Relaxed structures: ZrIr3

In ZrIr3, every Ir atom was replaced by Al or Ru. Each began in the structure of ZrIr3, and the atoms and the lattice relaxed within its symmetry.

ZrIr3 (Pm-3m), relaxed in PW91 (SIESTA):
{"group": "Pm-3m", "cell": {"a": 3.981}, "sites": [["Ir", "3c", 0, 0.5, 0.5], ["Zr", "1a", 0, 0, 0]]}

ZrAl3 (Pm-3m), relaxed in PW91 (SIESTA):
{"group": "Pm-3m", "cell": {"a": 4.11}, "sites": [["Al", "3c", 0, 0.5, 0.5], ["Zr", "1a", 0, 0, 0]]}

ZrRu3 (Pm-3m), relaxed in PBEsol (our DFT code):
{"group": "Pm-3m", "cell": {"a": 3.911}, "sites": [["Ru", "3c", 0, 0.5, 0.5], ["Zr", "1a", 0, 0, 0]]}

ZrRu3 (Pm-3m), relaxed in PBE (GPAW):
{"group": "Pm-3m", "cell": {"a": 3.953}, "sites": [["Ru", "3c", 0, 0.5, 0.5], ["Zr", "1a", 0, 0, 0]]}

ZrRu3 (Pm-3m), relaxed in r2SCAN (our DFT code):
{"group": "Pm-3m", "cell": {"a": 3.935}, "sites": [["Ru", "3c", 0, 0.5, 0.5], ["Zr", "1a", 0, 0, 0]]}

ZrRu3 (Pm-3m), relaxed in PW91 (SIESTA):
{"group": "Pm-3m", "cell": {"a": 3.963}, "sites": [["Ru", "3c", 0, 0.5, 0.5], ["Zr", "1a", 0, 0, 0]]}

ZrAl3 (Pm-3m), held on the lattice of ZrIr3, relaxed in PBE (GPAW):
{"group": "Pm-3m", "cell": {"a": 3.971}, "sites": [["Al", "3c", 0, 0.5, 0.5], ["Zr", "1a", 0, 0, 0]]}

ZrAl3 (Pm-3m), held on the lattice of ZrIr3, relaxed in r2SCAN (our DFT code):
{"group": "Pm-3m", "cell": {"a": 3.955}, "sites": [["Al", "3c", 0, 0.5, 0.5], ["Zr", "1a", 0, 0, 0]]}

ZrAl3 (Pm-3m), held on the lattice of ZrIr3, relaxed in PW91 (SIESTA):
{"group": "Pm-3m", "cell": {"a": 3.981}, "sites": [["Al", "3c", 0, 0.5, 0.5], ["Zr", "1a", 0, 0, 0]]}
